Computed properties of Mn2PtNi (Pmmm)

The starting structure is that of PtMn (P4/mmm), with half of the Pt replaced by Ni in one ordered arrangement.

LDA: plane-wave DFT (VASP), gave the structure

Computing times, on virtual CPUs of a shared server
Method | k-points | One run
LDA (VASP) | 14×10×7 | 80 s on 1 CPU
One run is the wall time to compute the 4-atom cell from scratch, at fixed geometry with those k-points, plus any analysis of its bands, orbitals and charges, which differs between methods.

The density of states is a broadened average over interpolated bands, and can be 20% or more from the value at the Fermi level itself. The properties listed below are for a state without spin. A further run found that under LDA a magnetic state lies lower, so the missing moment comes from the set-up and isn't that functional's prediction. The formation energy's elemental references include antiferromagnetic fcc Mn. The Fermi velocity is from interpolated bands, which at times puts it 10 to 20% too low.

The crystal is orthorhombic (Pmmm). Its primitive cell in extended XYZ format, in Å:
4
Lattice="2.5485 0 0 0 3.5973 0 0 0 4.974" pbc="T T T"
Mn 0 0 3.932
Mn 0 0 1.042
Ni 1.274 1.799 0
Pt 1.274 1.799 2.487

Property | LDA
Formation energy (eV/atom) | −0.050
Volume per atom (Å³) | 11.40
Bulk modulus (GPa) | 286
Density of states at E_F (states/eV per atom) | 1.33
Shear modulus (GPa) | 158
Debye temperature from elasticity (K) | 508
Highest phonon at Γ (cm⁻¹) | 295
Mean Fermi velocity (10⁵ m/s) | 2.2

It has no band gap in LDA, and the states at the Fermi level are mainly Mn d and Ni d. The machine-learned potential SevenNet-0 has no result, as it relaxes the parent to another structure.

At 0 K, LDA finds no imaginary vibration at the zone centre.